Relaxed structures: TiMo2Ga2

Films of TiMo2Ga2 were cut with (100) or (101) faces. Each has the bulk's composition, and bare surfaces. Indices refer to the conventional cell of the ordered crystal (P4/mbm). The in-plane lattice was held at the bulk's, and all atoms relaxed.

TiMo2Ga2 (P4/mbm), relaxed in PBEsol:
{"group": "P4/mbm", "cell": {"a": 6.66, "c": 3.394}, "sites": [["Ga", "4g", 0.1288, 0.3712, 0], ["Mo", "4h", 0.1729, 0.6729, 0.5], ["Ti", "2a", 0, 0, 0]]}

The (100) surface of TiMo2Ga2 (P4/mbm), 10.0 Å film, relaxed in r2SCAN:
15
Lattice="6.6913 0 0 0 3.4209 0 0 0 21.9638" pbc="T T F"
Ga 2.645 0 6.588
Mo 4.739 1.71 6.744
Ti 6.637 0 7.604
Ga 4.185 0 8.552
Mo 2.212 1.71 8.773
Mo 5.542 1.71 9.856
Ga 0.857 0 10.09
Ti 3.346 0 10.982
Ga 5.834 0 11.874
Mo 1.15 1.71 12.108
Mo 4.479 1.71 13.19
Ga 2.506 0 13.412
Ti 0.054 0 14.36
Mo 1.952 1.71 15.22
Ga 4.046 0 15.376

The (100) surface of TiMo2Ga2 (P4/mbm), 10.0 Å film, relaxed in PBEsol:
15
Lattice="6.6602 0 0 0 3.3939 0 0 0 21.9638" pbc="T T F"
Ga 2.662 0 6.553
Mo 4.752 1.697 6.783
Ti 6.629 0 7.625
Ga 4.154 0 8.567
Mo 2.169 1.697 8.72
Mo 5.495 1.697 9.884
Ga 0.855 0 10.083
Ti 3.33 0 10.982
Ga 5.805 0 11.881
Mo 1.165 1.697 12.08
Mo 4.491 1.697 13.244
Ga 2.506 0 13.397
Ti 0.031 0 14.338
Mo 1.908 1.697 15.181
Ga 3.998 0 15.41

The (101) surface of TiMo2Ga2 (P4/mbm), 9.1 Å film, relaxed in r2SCAN:
30
Lattice="6.6913 0 0 0 7.515 0 0 0 21.6056" pbc="T T F"
Ga 0.64 1.12 6.814
Mo 4.626 6.424 6.991
Ga 5.918 3.414 7.099
Ti 3.301 2.349 7.234
Ga 2.478 4.834 7.446
Mo 2.577 7.4 7.986
Mo 5.263 0.984 8.285
Ti 0.053 5.719 8.279
Mo 1.194 3.006 8.911
Mo 4.324 3.832 9.192
Ga 4.56 6.371 9.586
Ga 0.709 0.531 9.767
Mo 2.032 5.741 9.94
Ti 3.324 1.219 10.299
Ga 5.84 2.347 10.513
Ga 2.495 3.504 11.093
Ti 6.67 4.632 11.306
Mo 5.377 0.11 11.666
Ga 4.055 5.32 11.839
Ga 1.215 6.994 12.02
Mo 0.978 2.019 12.414
Mo 4.54 2.845 12.695
Ti 3.398 0.132 13.327
Mo 1.917 4.867 13.32
Mo 5.922 5.966 13.619
Ga 5.823 1.016 14.16
Ti 6.647 3.501 14.372
Ga 2.572 2.437 14.507
Mo 1.28 6.941 14.615
Ga 3.986 4.731 14.792

The (101) surface of TiMo2Ga2 (P4/mbm), 9.1 Å film, relaxed in PBEsol:
30
Lattice="6.6602 0 0 0 7.475 0 0 0 21.6056" pbc="T T F"
Ga 0.619 1.048 6.836
Mo 4.627 6.378 7.031
Ga 5.887 3.388 7.118
Ti 3.275 2.297 7.256
Ga 2.463 4.79 7.426
Mo 2.579 7.343 8.005
Mo 5.221 0.992 8.316
Ti 0.069 5.687 8.27
Mo 1.19 2.976 8.908
Mo 4.279 3.809 9.185
Ga 4.573 6.33 9.608
Ga 0.697 0.513 9.761
Mo 2.031 5.688 9.921
Ti 3.301 1.187 10.327
Ga 5.809 2.354 10.517
Ga 2.479 3.466 11.089
Ti 6.631 4.633 11.279
Mo 5.361 0.131 11.684
Ga 4.027 5.306 11.845
Ga 1.243 6.965 11.997
Mo 0.949 2.011 12.421
Mo 4.52 2.844 12.698
Ti 3.399 0.133 13.336
Mo 1.891 4.828 13.289
Mo 5.909 5.952 13.601
Ga 5.793 1.029 14.179
Ti 6.605 3.523 14.35
Ga 2.557 2.431 14.488
Mo 1.297 6.916 14.575
Ga 3.949 4.772 14.77
